Relaxed structures: AgCu2AsTe4

In AgCu2AsTe4, every Cu atom was replaced by Li or Au. Each began in the structure of AgCu2AsTe4, and the atoms and the lattice relaxed within its symmetry.

AgCu2AsTe4 (I-42m), relaxed in PBEsol (VASP):
{"group": "I-42m", "cell": {"a": 6.087, "c": 11.785}, "sites": [["Ag", "2a", 0, 0, 0], ["As", "2b", 0, 0, 0.5], ["Cu", "4d", 0, 0.5, 0.25], ["Te", "8i", 0.2467, 0.2467, 0.6382]]}

AgCu2AsTe4 (I-42m), relaxed in SG4 (VASP):
{"group": "I-42m", "cell": {"a": 6.088, "c": 11.71}, "sites": [["Ag", "2a", 0, 0, 0], ["As", "2b", 0, 0, 0.5], ["Cu", "4d", 0, 0.5, 0.25], ["Te", "8i", 0.2458, 0.2458, 0.6383]]}

AgLi2AsTe4 (I-42m), relaxed in SG4 (VASP):
{"group": "I-42m", "cell": {"a": 6.238, "c": 11.935}, "sites": [["Ag", "2a", 0, 0, 0], ["As", "2b", 0, 0, 0.5], ["Li", "4d", 0, 0.5, 0.25], ["Te", "8i", 0.2381, 0.2381, 0.6282]]}

AgAu2AsTe4 (I-42m), relaxed in PBEsol (VASP):
{"group": "I-42m", "cell": {"a": 6.267, "c": 12.29}, "sites": [["Ag", "2a", 0, 0, 0], ["As", "2b", 0, 0, 0.5], ["Au", "4d", 0, 0.5, 0.25], ["Te", "8i", 0.2488, 0.2488, 0.6283]]}

AgAu2AsTe4 (I-42m), relaxed in SG4 (VASP):
{"group": "I-42m", "cell": {"a": 6.268, "c": 12.223}, "sites": [["Ag", "2a", 0, 0, 0], ["As", "2b", 0, 0, 0.5], ["Au", "4d", 0, 0.5, 0.25], ["Te", "8i", 0.2478, 0.2478, 0.6282]]}

AgLi2AsTe4 (I-42m), held on the lattice of AgCu2AsTe4, relaxed in r2SCAN (VASP):
{"group": "I-42m", "cell": {"a": 6.159, "c": 11.81}, "sites": [["Ag", "2a", 0, 0, 0], ["As", "2b", 0, 0, 0.5], ["Li", "4d", 0, 0.5, 0.25], ["Te", "8i", 0.2368, 0.2368, 0.6302]]}

AgLi2AsTe4 (I-42m), held on the lattice of AgCu2AsTe4, relaxed in PBEsol (VASP):
{"group": "I-42m", "cell": {"a": 6.087, "c": 11.786}, "sites": [["Ag", "2a", 0, 0, 0], ["As", "2b", 0, 0, 0.5], ["Li", "4d", 0, 0.5, 0.25], ["Te", "8i", 0.2403, 0.2403, 0.6309]]}

AgLi2AsTe4 (I-42m), held on the lattice of AgCu2AsTe4, relaxed in SG4 (VASP):
{"group": "I-42m", "cell": {"a": 6.088, "c": 11.71}, "sites": [["Ag", "2a", 0, 0, 0], ["As", "2b", 0, 0, 0.5], ["Li", "4d", 0, 0.5, 0.25], ["Te", "8i", 0.2397, 0.2397, 0.6314]]}
